Relaxed structures: BiSb3SeTe5

One point defect at a time was put into BiSb3SeTe5: Sb vacancy (site 2 of 3); Te-on-Sb antisite (site 2 of 3); Sb vacancy (site 3 of 3). The perfect cell has 30 atoms. Its lattice was held, and the atoms relaxed.

A neutral Sb vacancy (site 2 of 3) in BiSb3SeTe5 (Cm), 30-atom cell, relaxed in PBE+D3(BJ) (VASP):
29
Lattice="0 -7.3724 0 -6.3846 -3.6862 0 2.1282 -1.2287 -19.7886" pbc="T T T"
Se -4.238 -12.204 -19.766
Se -2.045 -8.649 -19.781
Se -0.063 -4.972 -19.766
Sb 0.031 -7.383 -17.912
Sb -2.104 -3.708 -17.912
Te -4.237 -9.757 -16.39
Te -2.181 -6.197 -16.39
Te 0.097 -2.514 -16.364
Te -2.133 -8.599 -13.851
Te -4.279 -4.881 -13.843
Te -0.041 -4.912 -13.843
Bi -4.28 -7.359 -12.036
Bi -0.015 -7.366 -11.994
Bi -2.142 -3.676 -11.994
Te -4.275 -9.833 -9.85
Te -2.134 -6.126 -9.85
Te -0.014 -2.449 -9.856
Sb -2.142 -8.593 -7.873
Sb -4.266 -4.908 -7.851
Sb -0.011 -4.911 -7.851
Te -4.262 -7.369 -6.103
Te -0.012 -7.364 -6.117
Te -2.141 -3.68 -6.117
Te -4.253 -9.838 -3.392
Te -2.119 -6.143 -3.392
Te 0.013 -2.465 -3.45
Sb -2.142 -8.593 -1.646
Sb -4.221 -4.916 -1.619
Sb 0.019 -4.945 -1.619

A neutral Te-on-Sb antisite (site 2 of 3) in BiSb3SeTe5 (Cm), 30-atom cell, relaxed in PBE+D3(BJ) (VASP):
30
Lattice="0 -7.3724 0 -6.3846 -3.6862 0 2.1282 -1.2287 -19.7886" pbc="T T T"
Se -4.255 -4.933 -19.772
Se 0.016 -4.907 -19.772
Te -4.238 -7.383 -18.057
Sb 0.002 -7.397 -18.086
Sb -2.106 -3.675 -18.086
Te -4.262 -9.816 -16.368
Te -2.143 -6.145 -16.368
Te -0.116 -2.391 -16.277
Te -2.141 -8.594 -13.737
Te -4.275 -4.896 -13.739
Te -0.026 -4.908 -13.739
Bi -4.271 -7.364 -11.9
Bi -0.014 -7.365 -11.919
Bi -2.142 -3.678 -11.919
Te -4.266 -9.822 -9.829
Te -2.139 -6.139 -9.829
Te -0.016 -2.448 -9.82
Sb -2.133 -8.599 -7.869
Sb -4.266 -4.919 -7.839
Sb -0.001 -4.904 -7.839
Te -4.264 -7.368 -6.116
Te -0.009 -7.376 -6.134
Te -2.129 -3.677 -6.134
Te 0.057 -2.49 -3.475
Te -4.24 -9.845 -3.434
Te -2.107 -6.151 -3.434
Sb -2.112 -8.611 -1.709
Sb -4.235 -4.936 -1.741
Sb 0.029 -4.923 -1.741
Se -4.175 -7.419 -0.042

A neutral Sb vacancy (site 3 of 3) in BiSb3SeTe5 (Cm), 30-atom cell, spin-polarized, relaxed in PBE+D3(BJ) (VASP):
29
Lattice="0 -7.3724 0 -6.3846 -3.6862 0 2.1282 -1.2287 -19.7886" pbc="T T T"
Sb -4.254 -7.36 -18.081
Sb 0.003 -7.374 -18.095
Sb -2.137 -3.695 -18.081
Te -4.254 -9.82 -16.35
Te -0.008 -2.464 -16.35
Te -2.123 -6.147 -16.327
Te -2.125 -8.601 -13.659
Te 0.001 -4.918 -13.659
Te -4.242 -4.923 -13.594
Bi -4.254 -7.447 -11.765
Bi -0.046 -7.346 -11.774
Bi -2.062 -3.651 -11.765
Te -4.242 -9.887 -9.724
Te -2.163 -6.124 -9.74
Te 0.057 -2.441 -9.724
Sb -2.121 -8.611 -7.725
Sb 0.012 -4.916 -7.725
Te 0.065 -7.41 -6.172
Te -4.246 -7.296 -6.196
Te -2.189 -3.734 -6.196
Te -4.269 -9.804 -3.6
Te -2.137 -6.139 -3.615
Te -0.029 -2.459 -3.6
Sb -4.274 -4.905 -1.915
Sb -2.139 -8.599 -1.832
Sb -0.007 -4.906 -1.832
Se -4.267 -7.39 -0.075
Se -0.023 -7.359 -0.063
Se -2.118 -3.669 -0.075
